Relaxed structures: Au2O3

Hydrostatic pressure was applied to Au2O3. The atoms and the lattice relaxed at each pressure.

Au2O3 (Fdd2), at 2 GPa, relaxed in PBEsol (VASP):
{"group": "Fdd2", "cell": {"a": 10.464, "b": 12.792, "c": 3.836}, "sites": [["Au", "16b", 0.117, 0.2959, 0.0052], ["O", "8a", 0, 0, 0.431], ["O", "16b", 0.0177, 0.1677, 0.8758]]}

Au2O3 (Fdd2), at 4 GPa, relaxed in PBEsol (VASP):
{"group": "Fdd2", "cell": {"a": 10.46, "b": 12.768, "c": 3.773}, "sites": [["Au", "16b", 0.1173, 0.204, 0.4947], ["O", "8a", 0, 0, 0.5747], ["O", "16b", 0.0177, 0.3324, 0.6215]]}

Au2O3 (Fdd2), at 6 GPa, relaxed in PBEsol (VASP):
{"group": "Fdd2", "cell": {"a": 10.457, "b": 12.744, "c": 3.718}, "sites": [["Au", "16b", 0.1176, 0.2039, 0.4946], ["O", "8a", 0, 0, 0.5797], ["O", "16b", 0.0178, 0.3324, 0.6191]]}
